Crystal record: CaBiSe3 (C2/m)

This crystal was derived from BaBiSe3 (C2/m) by replacing Ba by Ca.

Structure relaxed by HSE06 in our DFT code. Also run on that structure: the hybrid DD-PBE0+SOC (our DFT code). Relaxed separately: r2SCAN (our DFT code).

Computing times, on virtual CPUs of a shared AMD EPYC server
Method | k-points | One run
HSE06 (our DFT code) | 3×3×2 | 62 s on 2 CPUs
r2SCAN (our DFT code) | 5×5×4 | 2.3 min on 1 CPU
GLLB-SC (GPAW) | 5×5×4 | not given
TASK (GPAW) | 5×5×4 | not given
DD-PBE0+SOC (our DFT code) | 3×3×2 | 4.2 min on 6 CPUs
One run is the wall time to compute the 10-atom cell from scratch, at fixed geometry with those k-points, plus any analysis of its bands, orbitals and charges, which differs between methods. One run of DD-PBE0+SOC (our DFT code) leaves out the run for its permittivity. Semilocal runs correct the energies, forces and stresses of HSE06 (our DFT code) for a coarse k-mesh, and a single run's time leaves them out.

DD-PBE0 is a dielectric-dependent global hybrid on PBE, whose share of exact exchange is 1/ε∞. By the cell's electronic permittivity in r2SCAN, 1/ε∞ is 10.3%. The HSE06 k-mesh is coarse, which can put its gap about 0.05 eV off.

The crystal is monoclinic (C2/m). Its primitive cell in extended XYZ format, in Å:
10
Lattice="7.4872 -2.7922 -0.3704 7.4872 2.7922 -0.3704 -3.049 0 7.6884" pbc="T T T"
Se -0.851 0 7.086
Se 12.777 0 -0.138
Se 3.623 0 3.176
Se 8.302 0 3.772
Se 4.19 0 6.129
Se 7.736 0 0.819
Ca 0.91 0 2.142
Ca 11.015 0 4.805
Bi 4.767 0 0.77
Bi 7.158 0 6.178

Property | Method and value
Band gap (eV) | HSE06 gives 1.68, r2SCAN gives 1.54, DD-PBE0+SOC gives 1.11
Formation energy (eV/atom) | HSE06 gives −0.919, r2SCAN gives −0.969
Volume per atom (Å³) | HSE06 gives 31.52, r2SCAN gives 31.37
Harmonic-mean electron mass (m_e) | r2SCAN gives 0.270
Harmonic-mean hole mass (m_e) | r2SCAN gives 0.47

In HSE06 the gap is indirect. In GPAW, PBEsol gives a harmonic-mean hole mass of 0.29 m_e (while in our DFT code it gives 0.50 m_e). Local-orbital LDA in the program SIESTA disagrees on the harmonic-mean electron mass, giving 0.376 m_e. GLLB-SC in the program GPAW disagrees on the band gap, giving 2.14 eV. The machine-learned potential PET-OMat-S has no result, as it relaxes the crystal to another structure.

At 0 K, HSE06 finds it unstable, with imaginary vibration at the zone centre (down to 29i cm⁻¹).